Relaxed structures: AlSCl

Sheets with different numbers of (0001) layers were taken from layered AlSCl, stacked as in the bulk. Indices refer to the conventional cell of the ordered crystal (P3m1). Each sheet stands free in vacuum, and its atoms and in-plane lattice relaxed.

AlSCl (P3m1), relaxed in LDA (Quantum ESPRESSO):
{"group": "P3m1", "cell": {"a": 3.575, "c": 5.969}, "sites": [["Al", "1a", 0, 0, 0.0068], ["Cl", "1a", 0, 0, 0.6587], ["S", "1b", "1/3", "2/3", 0.1706]]}

AlSCl (P3m1), relaxed in vdW-DF-C09 (SIESTA):
{"group": "P3m1", "cell": {"a": 3.611, "c": 6.101}, "sites": [["Al", "1a", 0, 0, 0.0053], ["Cl", "1a", 0, 0, 0.6583], ["S", "1b", "1/3", "2/3", 0.1724]]}

A sheet of AlSCl (P3m1), 1 layer, relaxed in HSE06+D3 (VASP):
3
Lattice="3.623 0 0 -1.8115 3.1376 0 0 0 16.0706" pbc="T T F"
S 0 2.092 6.509
Al 0 0 7.488
Cl 0 0 9.549

A sheet of AlSCl (P3m1), 1 layer, relaxed in rev-vdW-DF2 (VASP):
3
Lattice="3.6247 0 0 -1.8123 3.1391 0 0 0 16.0706" pbc="T T F"
S 0 2.093 6.49
Al 0 0 7.49
Cl 0 0 9.567

A sheet of AlSCl (P3m1), 1 layer, relaxed in r2SCAN+D3(BJ) (VASP):
3
Lattice="3.6108 0 0 -1.8054 3.127 0 0 0 16.0706" pbc="T T F"
S 0 2.085 6.508
Al 0 0 7.488
Cl 0 0 9.55

A sheet of AlSCl (P3m1), 1 layer, relaxed in LDA (Quantum ESPRESSO):
3
Lattice="3.5663 0 0 -1.7831 3.0885 0 0 0 16.0706" pbc="T T F"
S 0 2.059 6.494
Al 0 0 7.497
Cl 0 0 9.556

A sheet of AlSCl (P3m1), 1 layer, relaxed in vdW-DF-C09 (SIESTA):
3
Lattice="3.6054 0 0 -1.8027 3.1224 0 0 0 16.0706" pbc="T T F"
S 0 2.082 6.453
Al 0 0 7.496
Cl 0 0 9.597

A sheet of AlSCl (P3m1), 2 layers, relaxed in HSE06+D3 (VASP):
6
Lattice="3.621 0 0 -1.8105 3.1359 0 0 0 22.1863" pbc="T T F"
S 0 2.091 6.33
Al 0 0 7.31
Cl 0 0 9.37
S 0 2.091 12.804
Al 0 0 13.782
Cl 0 0 15.844

A sheet of AlSCl (P3m1), 2 layers, relaxed in rev-vdW-DF2 (VASP):
6
Lattice="3.6228 0 0 -1.8114 3.1374 0 0 0 22.1863" pbc="T T F"
S 0 2.092 6.428
Al 0 0 7.429
Cl 0 0 9.507
S 0 2.092 12.664
Al 0 0 13.667
Cl 0 0 15.744

A sheet of AlSCl (P3m1), 2 layers, relaxed in r2SCAN+D3(BJ) (VASP):
6
Lattice="3.6074 0 0 -1.8037 3.1241 0 0 0 22.1863" pbc="T T F"
S 0 2.083 6.431
Al 0 0 7.413
Cl 0 0 9.474
S 0 2.083 12.699
Al 0 0 13.681
Cl 0 0 15.742

A sheet of AlSCl (P3m1), 2 layers, relaxed in LDA (Quantum ESPRESSO):
6
Lattice="3.5671 0 0 -1.7835 3.0892 0 0 0 22.1863" pbc="T T F"
S 0 2.059 6.516
Al 0 0 7.519
Cl 0 0 9.579
S 0 2.059 12.586
Al 0 0 13.59
Cl 0 0 15.65

A sheet of AlSCl (P3m1), 2 layers, relaxed in vdW-DF-C09 (SIESTA):
6
Lattice="3.6051 0 0 -1.8026 3.1221 0 0 0 22.1863" pbc="T T F"
S 0 2.081 6.422
Al 0 0 7.465
Cl 0 0 9.565
S 0 2.081 12.6
Al 0 0 13.643
Cl 0 0 15.743

A sheet of AlSCl (P3m1), 3 layers, relaxed in HSE06+D3 (VASP):
9
Lattice="3.6201 0 0 -1.81 3.1351 0 0 0 28.3019" pbc="T T F"
S 0 2.09 6.147
Al 0 0 7.127
Cl 0 0 9.187
S 0 2.09 12.624
Al 0 0 13.603
Cl 0 0 15.663
S 0 2.09 19.103
Al 0 0 20.082
Cl 0 0 22.144

A sheet of AlSCl (P3m1), 3 layers, relaxed in rev-vdW-DF2 (VASP):
9
Lattice="3.6221 0 0 -1.8111 3.1369 0 0 0 28.3019" pbc="T T F"
S 0 2.091 6.373
Al 0 0 7.374
Cl 0 0 9.451
S 0 2.091 12.606
Al 0 0 13.608
Cl 0 0 15.686
S 0 2.091 18.833
Al 0 0 19.836
Cl 0 0 21.913

A sheet of AlSCl (P3m1), 3 layers, relaxed in r2SCAN+D3(BJ) (VASP):
9
Lattice="3.6067 0 0 -1.8033 3.1235 0 0 0 28.3019" pbc="T T F"
S 0 2.082 6.398
Al 0 0 7.38
Cl 0 0 9.441
S 0 2.082 12.619
Al 0 0 13.599
Cl 0 0 15.66
S 0 2.082 18.853
Al 0 0 19.835
Cl 0 0 21.896

A sheet of AlSCl (P3m1), 3 layers, relaxed in LDA (Quantum ESPRESSO):
9
Lattice="3.5673 0 0 -1.7837 3.0894 0 0 0 28.3019" pbc="T T F"
S 0 2.06 6.538
Al 0 0 7.54
Cl 0 0 9.601
S 0 2.06 12.608
Al 0 0 13.612
Cl 0 0 15.673
S 0 2.06 18.68
Al 0 0 19.684
Cl 0 0 21.744

A sheet of AlSCl (P3m1), 3 layers, relaxed in vdW-DF-C09 (SIESTA):
9
Lattice="3.6051 0 0 -1.8026 3.1221 0 0 0 28.3019" pbc="T T F"
S 0 2.081 6.393
Al 0 0 7.436
Cl 0 0 9.536
S 0 2.081 12.569
Al 0 0 13.612
Cl 0 0 15.712
S 0 2.081 18.745
Al 0 0 19.789
Cl 0 0 21.889
